Relaxed structures: BN

The crystal structure of BN was changed from P-6m2 to zinc blende, P63/mmc, WC type or Fmm2. The composition was held, and the atoms and the lattice relaxed within each structure's symmetry.

BN (P-6m2), started as WC type, unstable to distortion according to a learned potential, relaxed in rev-vdW-DF2 (VASP):
{"group": "P-6m2", "cell": {"a": 2.472, "c": 2.232}, "sites": [["B", "1a", 0, 0, 0], ["N", "1d", "1/3", "2/3", 0.5]]}

BN (P-6m2), started as WC type, unstable to distortion according to a learned potential, relaxed in LDA (Quantum ESPRESSO):
{"group": "P-6m2", "cell": {"a": 2.439, "c": 2.207}, "sites": [["B", "1a", 0, 0, 0], ["N", "1d", "1/3", "2/3", 0.5]]}

BN (P-6m2), started as WC type, unstable to distortion according to a learned potential, relaxed in r2SCAN+rVV10 (VASP):
{"group": "P-6m2", "cell": {"a": 2.47, "c": 2.219}, "sites": [["B", "1a", 0, 0, 0], ["N", "1d", "1/3", "2/3", 0.5]]}
